Relaxed structures: ZrGeS3Se

In ZrGeS3Se, a fraction x of the Ge atoms was replaced by Pb. Every composition used one cell of 12 atoms with 2 of these sites, and the atoms and the lattice relaxed.

ZrGeS3Se (Cmc21), relaxed in rVV10 (our DFT code):
{"group": "Cmc2_1", "cell": {"a": 3.679, "b": 14.298, "c": 10.552}, "sites": [["Ge", "4a", 0, 0.2812, 0.7921], ["S", "4a", 0, 0.1147, 0.2552], ["S", "4a", 0, 0.41, 0.3396], ["S", "4a", 0, 0.4821, 0.514], ["Se", "4a", 0, 0.2147, 0.5713], ["Zr", "4a", 0, 0.1498, 0.0009]]}

ZrGeS3Se (Cmc21), relaxed in optB86b-vdW (VASP):
{"group": "Cmc2_1", "cell": {"a": 3.623, "b": 14.238, "c": 10.371}, "sites": [["Ge", "4a", 0, 0.2803, 0.7927], ["S", "4a", 0, 0.1156, 0.2568], ["S", "4a", 0, 0.4085, 0.3378], ["S", "4a", 0, 0.4808, 0.514], ["Se", "4a", 0, 0.2141, 0.5711], ["Zr", "4a", 0, 0.1508, 0.0006]]}

ZrGeS3Se (Cmc21), relaxed in vdW-DF3-opt1 (Quantum ESPRESSO):
{"group": "Cmc2_1", "cell": {"a": 3.611, "b": 14.146, "c": 10.315}, "sites": [["Ge", "4a", 0, 0.2796, 0.7926], ["S", "4a", 0, 0.1156, 0.2573], ["S", "4a", 0, 0.4091, 0.3373], ["S", "4a", 0, 0.4817, 0.5148], ["Se", "4a", 0, 0.2139, 0.5704], ["Zr", "4a", 0, 0.1503, 0.0006]]}

ZrGeS3Se (Cmc21), relaxed in r2SCAN+rVV10 (our DFT code):
{"group": "Cmc2_1", "cell": {"a": 3.627, "b": 14.32, "c": 10.371}, "sites": [["Ge", "4a", 0, 0.2804, 0.7917], ["S", "4a", 0, 0.1178, 0.2574], ["S", "4a", 0, 0.4084, 0.3382], ["S", "4a", 0, 0.4792, 0.5133], ["Se", "4a", 0, 0.2158, 0.573], ["Zr", "4a", 0, 0.1513, 0.9995]]}

ZrGeS3Se (Cmc21), relaxed in HSE06+D3(BJ) (our DFT code):
{"group": "Cmc2_1", "cell": {"a": 3.578, "b": 13.886, "c": 10.177}, "sites": [["Ge", "4a", 0, 0.2807, 0.7934], ["S", "4a", 0, 0.1148, 0.2587], ["S", "4a", 0, 0.4104, 0.336], ["S", "4a", 0, 0.4843, 0.5124], ["Se", "4a", 0, 0.2136, 0.5727], ["Zr", "4a", 0, 0.1492, 0.9998]]}

ZrGeS3Se (Cmc21), relaxed in LDA (SIESTA):
{"group": "Cmc2_1", "cell": {"a": 3.58, "b": 13.67, "c": 10.164}, "sites": [["Ge", "4a", 0, 0.2826, 0.7959], ["S", "4a", 0, 0.1088, 0.257], ["S", "4a", 0, 0.4087, 0.3342], ["S", "4a", 0, 0.4865, 0.5133], ["Se", "4a", 0, 0.2111, 0.5718], ["Zr", "4a", 0, 0.1489, 0.0008]]}

Zr2PbGeS6Se2 (Cm), relaxed in rVV10 (our DFT code):
{"group": "Cm", "cell": {"a": 14.117, "b": 3.739, "c": 11.069, "beta": 90.59}, "sites": [["Ge", "2a", 0.2062, 0.5, 0.2986], ["Pb", "2a", 0.2999, 0, 0.8022], ["S", "2a", 0.0103, 0.5, 0.015], ["S", "2a", 0.0956, 0.5, 0.8598], ["S", "2a", 0.1028, 0, 0.2525], ["S", "2a", 0.398, 0, 0.333], ["S", "2a", 0.4159, 0.5, 0.7255], ["S", "2a", 0.4816, 0, 0.4912], ["Se", "2a", 0.2161, 0, 0.5666], ["Se", "2a", 0.2796, 0.5, 0.0871], ["Zr", "2a", 0.1451, 0, 0.0191], ["Zr", "2a", 0.3488, 0.5, 0.4953]]}

Zr2PbGeS6Se2 (Cm), relaxed in optB86b-vdW (VASP):
{"group": "Cm", "cell": {"a": 14.149, "b": 3.682, "c": 10.834, "beta": 90.44}, "sites": [["Ge", "2a", 0.2109, 0.5, 0.2981], ["Pb", "2a", 0.2942, 0, 0.8016], ["S", "2a", 0.013, 0.5, 0.0194], ["S", "2a", 0.0935, 0.5, 0.858], ["S", "2a", 0.1076, 0, 0.256], ["S", "2a", 0.3994, 0, 0.3309], ["S", "2a", 0.4111, 0.5, 0.7296], ["S", "2a", 0.4799, 0, 0.4935], ["Se", "2a", 0.2155, 0, 0.5635], ["Se", "2a", 0.2803, 0.5, 0.0841], ["Zr", "2a", 0.1462, 0, 0.0174], ["Zr", "2a", 0.3483, 0.5, 0.4939]]}

Zr2PbGeS6Se2 (Cm), relaxed in vdW-DF3-opt1 (Quantum ESPRESSO):
{"group": "Cm", "cell": {"a": 14.042, "b": 3.669, "c": 10.782, "beta": 90.35}, "sites": [["Ge", "2a", 0.2111, 0.5, 0.298], ["Pb", "2a", 0.2941, 0, 0.8015], ["S", "2a", 0.0121, 0.5, 0.0206], ["S", "2a", 0.0931, 0.5, 0.8579], ["S", "2a", 0.1072, 0, 0.2565], ["S", "2a", 0.3997, 0, 0.3301], ["S", "2a", 0.4115, 0.5, 0.7296], ["S", "2a", 0.4807, 0, 0.4935], ["Se", "2a", 0.2153, 0, 0.5634], ["Se", "2a", 0.2807, 0.5, 0.0839], ["Zr", "2a", 0.146, 0, 0.0174], ["Zr", "2a", 0.3485, 0.5, 0.4935]]}

Zr2PbGeS6Se2 (Cm), relaxed in r2SCAN+rVV10 (our DFT code):
{"group": "Cm", "cell": {"a": 14.269, "b": 3.686, "c": 10.822, "beta": 90.45}, "sites": [["Ge", "2a", 0.2119, 0.5, 0.2966], ["Pb", "2a", 0.2932, 0, 0.8006], ["S", "2a", 0.0144, 0.5, 0.0194], ["S", "2a", 0.093, 0.5, 0.8585], ["S", "2a", 0.1109, 0, 0.2569], ["S", "2a", 0.4002, 0, 0.3313], ["S", "2a", 0.4079, 0.5, 0.7315], ["S", "2a", 0.4784, 0, 0.4936], ["Se", "2a", 0.2179, 0, 0.5639], ["Se", "2a", 0.278, 0.5, 0.0844], ["Zr", "2a", 0.146, 0, 0.0165], ["Zr", "2a", 0.3482, 0.5, 0.4928]]}

Zr2PbGeS6Se2 (Cm), relaxed in HSE06+D3(BJ) (our DFT code):
{"group": "Cm", "cell": {"a": 13.763, "b": 3.639, "c": 10.615, "beta": 90.33}, "sites": [["Ge", "2a", 0.2101, 0.5, 0.2992], ["Pb", "2a", 0.2949, 0, 0.803], ["S", "2a", 0.0098, 0.5, 0.0174], ["S", "2a", 0.0921, 0.5, 0.8553], ["S", "2a", 0.1067, 0, 0.257], ["S", "2a", 0.4008, 0, 0.3294], ["S", "2a", 0.4122, 0.5, 0.732], ["S", "2a", 0.4834, 0, 0.4921], ["Se", "2a", 0.2143, 0, 0.5661], ["Se", "2a", 0.2811, 0.5, 0.0859], ["Zr", "2a", 0.1452, 0, 0.0153], ["Zr", "2a", 0.3493, 0.5, 0.4932]]}

Zr2PbGeS6Se2 (Cm), relaxed in LDA (SIESTA):
{"group": "Cm", "cell": {"a": 13.383, "b": 3.64, "c": 10.66, "beta": 90.52}, "sites": [["Ge", "2a", 0.2018, 0.5, 0.3043], ["Pb", "2a", 0.3046, 0, 0.8092], ["S", "2a", 0.0058, 0.5, 0.0103], ["S", "2a", 0.0948, 0, 0.2517], ["S", "2a", 0.0991, 0.5, 0.8525], ["S", "2a", 0.3947, 0, 0.3286], ["S", "2a", 0.424, 0.5, 0.7249], ["S", "2a", 0.4858, 0, 0.4897], ["Se", "2a", 0.2113, 0, 0.5718], ["Se", "2a", 0.2839, 0.5, 0.0914], ["Zr", "2a", 0.1461, 0, 0.0164], ["Zr", "2a", 0.3479, 0.5, 0.4952]]}

ZrPbS3Se (Cmc21), relaxed in rVV10 (our DFT code):
{"group": "Cmc2_1", "cell": {"a": 3.776, "b": 13.92, "c": 11.669}, "sites": [["Pb", "4a", 0, 0.3282, 0.812], ["S", "4a", 0, 0.0624, 0.2156], ["S", "4a", 0, 0.3825, 0.3544], ["S", "4a", 0, 0.4876, 0.4838], ["Se", "4a", 0, 0.224, 0.5903], ["Zr", "4a", 0, 0.1468, 0.017]]}

ZrPbS3Se (Cmc21), relaxed in HSE06+D3(BJ) (our DFT code):
{"group": "Cmc2_1", "cell": {"a": 3.687, "b": 13.463, "c": 11.122}, "sites": [["Pb", "4a", 0, 0.3221, 0.8152], ["S", "4a", 0, 0.0675, 0.2215], ["S", "4a", 0, 0.3861, 0.3481], ["S", "4a", 0, 0.488, 0.4862], ["Se", "4a", 0, 0.2197, 0.5901], ["Zr", "4a", 0, 0.1492, 0.0119]]}
